Crystal record: HfZrCr2C2N2 (P3m1)

HfZrCr2C2N2 was built from ZrMoCN (P3m1; itself made from MoN by substitution) by replacing Mo by Cr, then making a 1 + 1 superlattice of Zr and Hf (0001) planes.

Structure relaxed by PBEsol in our DFT code. Also run on that structure: the hybrid HSE03 (our DFT code). Relaxed separately: the machine-learned potential MACE-MPA-0.

Computing times, on virtual CPUs of a shared Intel Xeon (Granite Rapids) server
Method | k-points | One run
PBEsol (our DFT code) | 15×15×4 | 2.9 min on 2 CPUs
r2SCAN (our DFT code) | 15×15×4 | 2.4 min on 2 CPUs
HSE03 (our DFT code) | 9×9×2 | 2.6 min on 4 CPUs
MACE-MPA-0 | n/a | under 1 s on 1 CPU
One run is the wall time to compute the 8-atom cell from scratch, at fixed geometry with those k-points, plus any analysis of its bands, orbitals and charges, which differs between methods.

The density of states is a broadened average over interpolated bands, and can be 20% or more from the value at the Fermi level itself. The formation energy's elemental references include diamond-cubic C. Bulk HfZrCr2C2N2 (1 + 1 superlattice) was computed with parallel spins. At its relaxed geometry under PBEsol, the lower of two antiparallel starts ends about 65 meV per magnetic atom lower, so the moment, gap and stability given are not the ground state's.

Property | Method and value
Formation energy (eV/atom) | PBEsol gives −0.443, MACE-MPA-0 gives −0.449
Spin moment per atom (μB) | PBEsol gives 0.42, HSE03 gives 0.68
Volume per atom (Å³) | PBEsol gives 10.61, MACE-MPA-0 gives 10.53
Density of states within 0.4 eV of E_F (states/eV per atom) | PBEsol gives 0.66

It has no band gap in PBEsol, and the states at the Fermi level are mainly Cr d. r2SCAN in our DFT code disagrees on the density of states within 0.4 eV of E_F, giving 0.48 states/eV per atom. Local-orbital PBE in the program CP2K has no result, as it failed a test of convergence.

At 0 K, MACE-MPA-0 finds it unstable, with imaginary vibration at the zone centre (down to 27i cm⁻¹).

The crystal is trigonal, P3m1 (No. 156), with a = 3.023 Å, c = 10.725 Å. Its sites are C 1b (1/3, 2/3, 0.3560), 1b (1/3, 2/3, 0.8609); N 1c (2/3, 1/3, 0.1289), 1c (2/3, 1/3, 0.6364); Hf 1a (0, 0, 0.0035); Zr 1a (0, 0, 0.5044); Cr 1a (0, 0, 0.2543), 1a (0, 0, 0.7556).